Relaxed structures: Cu2ZnGaTe4

In Cu2ZnGaTe4, one Cu atom in 8 was replaced by Mn or Co. All runs used one cell of 32 atoms, in which the atoms and the lattice relaxed.

Mn substituting for Cu in Cu2ZnGaTe4 (I-42m), 1 in 8, spin-polarized, relaxed in r2SCAN:
{"group": "I-4", "cell": {"a": 8.474, "c": 24.384}, "sites": [["Cu", "2a", 0, 0, 0], ["Cu", "2c", 0, 0.5, 0.25], ["Cu", "2d", 0, 0.5, 0.75], ["Cu", "4e", 0, 0, 0.2513], ["Cu", "4f", 0, 0.5, 0.0017], ["Ga", "8g", 0.2446, 0.7512, 0.1264], ["Mn", "2b", 0, 0, 0.5], ["Te", "8g", 0.0001, 0.7488, 0.3097], ["Te", "8g", 0.0001, 0.2483, 0.8084], ["Te", "8g", 0.0003, 0.249, 0.0597], ["Te", "8g", 0.0007, 0.7396, 0.5632], ["Zn", "8g", 0.2454, 0.2487, 0.1263]]}

Mn substituting for Cu in Cu2ZnGaTe4 (I-42m), 1 in 8, spin-polarized, relaxed in PBEsol:
{"group": "I-4", "cell": {"a": 8.401, "c": 24.137}, "sites": [["Cu", "2a", 0, 0, 0], ["Cu", "2c", 0, 0.5, 0.25], ["Cu", "2d", 0, 0.5, 0.75], ["Cu", "4e", 0, 0, 0.2508], ["Cu", "4f", 0, 0.5, 0.0014], ["Ga", "8g", 0.2445, 0.7505, 0.1264], ["Mn", "2b", 0, 0, 0.5], ["Te", "8g", 0.0002, 0.258, 0.5619], ["Te", "8g", 0.0009, 0.7509, 0.8082], ["Te", "8g", 0.0012, 0.7493, 0.3089], ["Te", "8g", 0.0013, 0.249, 0.059], ["Zn", "8g", 0.2454, 0.2492, 0.1262]]}

Co substituting for Cu in Cu2ZnGaTe4 (I-42m), 1 in 8, spin-polarized, relaxed in r2SCAN:
{"group": "I-4", "cell": {"a": 8.442, "c": 24.307}, "sites": [["Co", "2b", 0, 0, 0.5], ["Cu", "2a", 0, 0, 0], ["Cu", "2c", 0, 0.5, 0.25], ["Cu", "2d", 0, 0.5, 0.75], ["Cu", "4e", 0, 0, 0.2497], ["Cu", "4f", 0, 0.5, 0.0011], ["Ga", "8g", 0.2477, 0.7493, 0.1253], ["Te", "8g", 0, 0.2505, 0.8099], ["Te", "8g", 0.0001, 0.7501, 0.3094], ["Te", "8g", 0.0003, 0.2494, 0.0597], ["Te", "8g", 0.0004, 0.7481, 0.5599], ["Zn", "8g", 0.2484, 0.2507, 0.1253]]}

Co substituting for Cu in Cu2ZnGaTe4 (I-42m), 1 in 8, spin-polarized, relaxed in PBEsol:
{"group": "I-4", "cell": {"a": 8.357, "c": 24.067}, "sites": [["Co", "2b", 0, 0, 0.5], ["Cu", "2a", 0, 0, 0], ["Cu", "2c", 0, 0.5, 0.25], ["Cu", "2d", 0, 0.5, 0.75], ["Cu", "4e", 0, 0, 0.2485], ["Cu", "4f", 0, 0.5, 0.0001], ["Ga", "8g", 0.248, 0.2513, 0.3749], ["Te", "8g", 0.001, 0.25, 0.059], ["Te", "8g", 0.0011, 0.7513, 0.3084], ["Te", "8g", 0.0012, 0.7481, 0.8101], ["Te", "8g", 0.0013, 0.2463, 0.558], ["Zn", "8g", 0.2479, 0.7484, 0.3749]]}
